Relaxed structures: Mn2VAl

In Mn2VAl, every Mn atom was replaced by Ni, Rh or Ir. Each began in the structure of Mn2VAl, and the atoms and the lattice relaxed within its symmetry.

Mn2VAl (Fm-3m), spin-polarized, relaxed in PBEsol (Quantum ESPRESSO) (doubtful):
{"group": "Fm-3m", "cell": {"a": 5.74}, "sites": [["Al", "4b", 0, 0, 0.5], ["Mn", "8c", 0.25, 0.25, 0.25], ["V", "4a", 0, 0, 0]]}

Mn2VAl (Fm-3m), spin-polarized, relaxed in LDA (VASP):
{"group": "Fm-3m", "cell": {"a": 5.681}, "sites": [["Al", "4b", 0, 0, 0.5], ["Mn", "8c", 0.25, 0.25, 0.25], ["V", "4a", 0, 0, 0]]}

Ni2VAl (Fm-3m), relaxed in PBEsol (Quantum ESPRESSO):
{"group": "Fm-3m", "cell": {"a": 5.73}, "sites": [["Al", "4b", 0, 0, 0.5], ["Ni", "8c", 0.25, 0.25, 0.25], ["V", "4a", 0, 0, 0]]}

Ni2VAl (Fm-3m), relaxed in r2SCAN (GPAW):
{"group": "Fm-3m", "cell": {"a": 5.76}, "sites": [["Al", "4b", 0, 0, 0.5], ["Ni", "8c", 0.25, 0.25, 0.25], ["V", "4a", 0, 0, 0]]}

Rh2VAl (Fm-3m), spin-polarized, unstable to distortion according to a learned potential, relaxed in LDA (VASP):
{"group": "Fm-3m", "cell": {"a": 5.943}, "sites": [["Al", "4b", 0, 0, 0.5], ["Rh", "8c", 0.25, 0.25, 0.25], ["V", "4a", 0, 0, 0]]}

Ir2VAl (Fm-3m), spin-polarized, unstable to distortion according to a learned potential, relaxed in LDA (VASP):
{"group": "Fm-3m", "cell": {"a": 5.996}, "sites": [["Al", "4b", 0, 0, 0.5], ["Ir", "8c", 0.25, 0.25, 0.25], ["V", "4a", 0, 0, 0]]}

Ir2VAl (Fm-3m), spin-polarized, unstable to distortion according to a learned potential, relaxed in r2SCAN (GPAW):
{"group": "Fm-3m", "cell": {"a": 6.073}, "sites": [["Al", "4b", 0, 0, 0.5], ["Ir", "8c", 0.25, 0.25, 0.25], ["V", "4a", 0, 0, 0]]}

Ir2VAl (Fm-3m), held on the lattice of Mn2VAl, spin-polarized, relaxed in PBEsol (Quantum ESPRESSO):
{"group": "Fm-3m", "cell": {"a": 5.74}, "sites": [["Al", "4b", 0, 0, 0.5], ["Ir", "8c", 0.25, 0.25, 0.25], ["V", "4a", 0, 0, 0]]}

Ir2VAl (Fm-3m), held on the lattice of Mn2VAl, spin-polarized, relaxed in LDA (VASP):
{"group": "Fm-3m", "cell": {"a": 5.681}, "sites": [["Al", "4b", 0, 0, 0.5], ["Ir", "8c", 0.25, 0.25, 0.25], ["V", "4a", 0, 0, 0]]}

Ir2VAl (Fm-3m), held on the lattice of Mn2VAl, spin-polarized, relaxed in r2SCAN (GPAW):
{"group": "Fm-3m", "cell": {"a": 6.063}, "sites": [["Al", "4b", 0, 0, 0.5], ["Ir", "8c", 0.25, 0.25, 0.25], ["V", "4a", 0, 0, 0]]}
